Relaxed structures: HfZr2CN2

One point defect at a time was put into HfZr2CN2: N vacancy (next to 6 Zr); Hf-on-Zr antisite (next to 3 C and 3 N); Hf vacancy. The perfect cell has 24 atoms. Its lattice was held, and the atoms relaxed.

A neutral N vacancy (next to 6 Zr) in HfZr2CN2 (P3m1), 24-atom cell, relaxed in r2SCAN (VASP):
{"group": "P3m1", "cell": {"a": 6.516, "c": 7.974}, "sites": [["C", "1b", "1/3", "2/3", 0.3356], ["C", "3d", 0.3327, 0.1663, 0.3388], ["Hf", "1a", 0, 0, 0.4959], ["Hf", "3d", 0.5003, 0.0005, 0.4992], ["N", "1c", "2/3", "1/3", 0.6667], ["N", "3d", 0.0004, 0.5002, 0.9953], ["N", "3d", 0.1674, 0.3348, 0.6657], ["Zr", "1b", "1/3", "2/3", 0.8367], ["Zr", "1c", "2/3", "1/3", 0.1677], ["Zr", "3d", 0.1705, 0.341, 0.1712], ["Zr", "3d", 0.3402, 0.1701, 0.8305]]}

A neutral N vacancy (next to 6 Zr) in HfZr2CN2 (P3m1), 24-atom cell, relaxed in PBEsol (VASP):
{"group": "P3m1", "cell": {"a": 6.472, "c": 7.918}, "sites": [["C", "1b", "1/3", "2/3", 0.335], ["C", "3d", 0.3324, 0.1662, 0.3375], ["Hf", "1a", 0, 0, 0.497], ["Hf", "3d", 0.5003, 0.0006, 0.5002], ["N", "1c", "2/3", "1/3", 0.6668], ["N", "3d", 0.0004, 0.5002, 0.9962], ["N", "3d", 0.1667, 0.3335, 0.6663], ["Zr", "1b", "1/3", "2/3", 0.8364], ["Zr", "1c", "2/3", "1/3", 0.1668], ["Zr", "3d", 0.1706, 0.3413, 0.1711], ["Zr", "3d", 0.3417, 0.1709, 0.8295]]}

A neutral Hf-on-Zr antisite (next to 3 C and 3 N) in HfZr2CN2 (P3m1), 24-atom cell, relaxed in r2SCAN (VASP):
{"group": "P3m1", "cell": {"a": 6.516, "c": 7.974}, "sites": [["C", "1c", "2/3", "1/3", 0.3386], ["C", "3d", 0.1655, 0.3311, 0.3368], ["Hf", "1a", 0, 0, 0.1695], ["Hf", "1b", "1/3", "2/3", 0.497], ["Hf", "3d", 0.3338, 0.1669, 0.4978], ["N", "1a", 0, 0, 0.6664], ["N", "1b", "1/3", "2/3", 0.9947], ["N", "3d", 0.0001, 0.5001, 0.6659], ["N", "3d", 0.328, 0.164, 0.9971], ["Zr", "1c", "2/3", "1/3", 0.8346], ["Zr", "3d", 0.1668, 0.3336, 0.8338], ["Zr", "3d", 0.5001, 0.0002, 0.1683]]}

A neutral Hf-on-Zr antisite (next to 3 C and 3 N) in HfZr2CN2 (P3m1), 24-atom cell, relaxed in PBEsol (VASP):
{"group": "P3m1", "cell": {"a": 6.472, "c": 7.918}, "sites": [["C", "1c", "2/3", "1/3", 0.3376], ["C", "3d", 0.1657, 0.3315, 0.3363], ["Hf", "1a", 0, 0, 0.1686], ["Hf", "1b", "1/3", "2/3", 0.4981], ["Hf", "3d", 0.3336, 0.1668, 0.4987], ["N", "1a", 0, 0, 0.6664], ["N", "1b", "1/3", "2/3", 0.9955], ["N", "3d", 0.3289, 0.1645, 0.9975], ["N", "3d", 0.5, 0, 0.6661], ["Zr", "1c", "2/3", "1/3", 0.8343], ["Zr", "3d", 0.1668, 0.3336, 0.8335], ["Zr", "3d", 0.5, 0.0001, 0.1677]]}
